Relaxed structures: Ga3Al2As4Sb

The amount of Se in Ga3Al2As4Sb was varied, by putting it in place of one As atom (site 4 of 4) in cells of 30 and 10 atoms. In each cell the atoms and the lattice relaxed.

Ga3Al2As4Sb (R3m), relaxed in r2SCAN+SOC (VASP):
{"group": "R3m", "cell": {"a": 4.077, "c": 50.008}, "sites": [["Al", "3a", 0, 0, 0.0033], ["Al", "3a", 0, 0, 0.4018], ["As", "3a", 0, 0, 0.1492], ["As", "3a", 0, 0, 0.3525], ["As", "3a", 0, 0, 0.5475], ["As", "3a", 0, 0, 0.7507], ["Ga", "3a", 0, 0, 0.1984], ["Ga", "3a", 0, 0, 0.5964], ["Ga", "3a", 0, 0, 0.8001], ["Sb", "3a", 0, 0, 0.95]]}

Ga3Al2As4Sb (R3m), relaxed in rev-vdW-DF2 (CP2K):
{"group": "R3m", "cell": {"a": 4.132, "c": 50.63}, "sites": [["Al", "3a", 0, 0, 0.5984], ["Al", "3a", 0, 0, 0.9966], ["As", "3a", 0, 0, 0.2496], ["As", "3a", 0, 0, 0.4524], ["As", "3a", 0, 0, 0.6476], ["As", "3a", 0, 0, 0.8509], ["Ga", "3a", 0, 0, 0.2001], ["Ga", "3a", 0, 0, 0.4033], ["Ga", "3a", 0, 0, 0.8017], ["Sb", "3a", 0, 0, 0.0496]]}

Se substituting for As (site 4 of 4) in Ga3Al2As4Sb (R3m), 8.33% Se, relaxed in PBEsol (VASP):
30
Lattice="-6.1361 -3.5427 0.0049 -6.1376 3.5453 0.0024 -2.0353 -1.1751 -16.6092" pbc="T T T"
Al -8.11 -4.682 -16.476
Al -10.212 -1.252 -16.467
Al -6.192 -1.13 -16.47
Se -4.083 -2.357 -15.66
As -8.167 -2.361 -15.632
As -6.13 1.196 -15.635
Al -8.178 -2.359 -13.164
Al -6.133 1.185 -13.167
Al -4.089 -2.361 -13.114
As -6.135 -3.542 -12.412
As -8.178 0.004 -12.413
As -4.087 0.004 -12.416
Ga -6.125 -3.537 -9.932
Ga -8.179 0.008 -9.93
Ga -4.084 0.001 -9.933
As -10.221 -1.175 -9.177
As -6.13 -1.176 -9.179
As -2.036 -1.176 -9.179
Ga -10.221 -1.177 -6.717
Ga -6.131 -1.175 -6.719
Ga -2.04 -1.178 -6.718
As -8.176 -2.357 -5.952
As -4.086 -2.359 -5.956
As -6.13 1.186 -5.954
Ga -4.098 -2.366 -3.517
Ga -8.181 -2.348 -3.513
Ga -6.126 1.177 -3.515
Sb -6.145 -3.548 -2.5
Sb -8.181 0.016 -2.495
Sb -4.078 -0.005 -2.498

Se substituting for As (site 4 of 4) in Ga3Al2As4Sb (R3m), 8.33% Se, relaxed in rev-vdW-DF2 (CP2K):
30
Lattice="-6.2297 -3.5967 0.0035 -6.2291 3.5956 0.0017 -2.0694 -1.1948 -16.8587" pbc="T T T"
Al -8.231 -4.752 -16.724
Al -10.37 -1.28 -16.718
Al -6.293 -1.149 -16.72
As -8.292 -2.399 -15.875
Se -4.146 -2.394 -15.904
As -6.223 1.211 -15.877
Al -8.295 -2.393 -13.38
Al -6.219 1.205 -13.382
Al -4.144 -2.393 -13.331
As -6.22 -3.591 -12.619
As -8.295 0.005 -12.623
As -4.142 0.006 -12.625
Ga -6.214 -3.588 -10.086
Ga -8.295 0.006 -10.088
Ga -4.141 0.005 -10.089
As -10.371 -1.191 -9.32
As -6.216 -1.193 -9.321
As -2.064 -1.192 -9.326
Ga -10.382 -1.202 -6.819
Ga -6.231 -1.198 -6.821
Ga -2.079 -1.2 -6.826
As -8.306 -2.399 -6.029
As -4.154 -2.399 -6.033
As -6.23 1.199 -6.031
Ga -8.317 -2.395 -3.538
Ga -4.171 -2.408 -3.543
Ga -6.232 1.187 -3.54
Sb -6.248 -3.607 -2.519
Sb -8.316 0.006 -2.517
Sb -4.152 -0.012 -2.519

Se substituting for As (site 4 of 4) in Ga3Al2As4Sb (R3m), 25% Se, relaxed in PBEsol (VASP):
10
Lattice="-4.1476 0 0 -2.0738 -3.5919 0 0 -2.3946 16.3573" pbc="T T T"
Al -2.074 -3.592 0.206
Se -2.074 -1.197 0.929
Al -2.074 -1.197 3.436
As -4.148 -2.395 4.055
Ga -4.148 -2.395 6.549
As -2.074 -3.592 7.273
Ga -2.074 -3.592 9.74
As -4.148 -4.789 10.482
Ga -4.148 -4.789 12.927
Sb -4.148 -2.395 13.922

Se substituting for As (site 4 of 4) in Ga3Al2As4Sb (R3m), 25% Se, relaxed in r2SCAN+SOC (VASP):
10
Lattice="-4.149 0 0 -2.0745 -3.5932 0 0 -2.3954 16.4012" pbc="T T T"
Al -2.075 -3.593 0.208
Se -2.075 -1.198 0.932
Al -2.075 -1.198 3.435
As -4.149 -2.395 4.063
Ga -4.149 -2.395 6.564
As -2.075 -3.593 7.295
Ga -2.075 -3.593 9.764
As -4.149 -4.791 10.514
Ga -4.149 -4.791 12.963
Sb -4.149 -2.395 13.967

Se substituting for As (site 4 of 4) in Ga3Al2As4Sb (R3m), 25% Se, relaxed in rev-vdW-DF2 (CP2K):
10
Lattice="-4.2082 0 0 -2.1041 -3.6444 0 0 -2.4296 16.6463" pbc="T T T"
Al -2.104 -3.644 0.196
Se -2.104 -1.215 0.942
Al -2.104 -1.215 3.483
As -4.208 -2.43 4.116
Ga -4.208 -2.43 6.663
As -2.104 -3.644 7.407
Ga -2.104 -3.644 9.918
As -4.208 -4.859 10.678
Ga -4.208 -4.859 13.167
Sb -4.208 -2.43 14.176
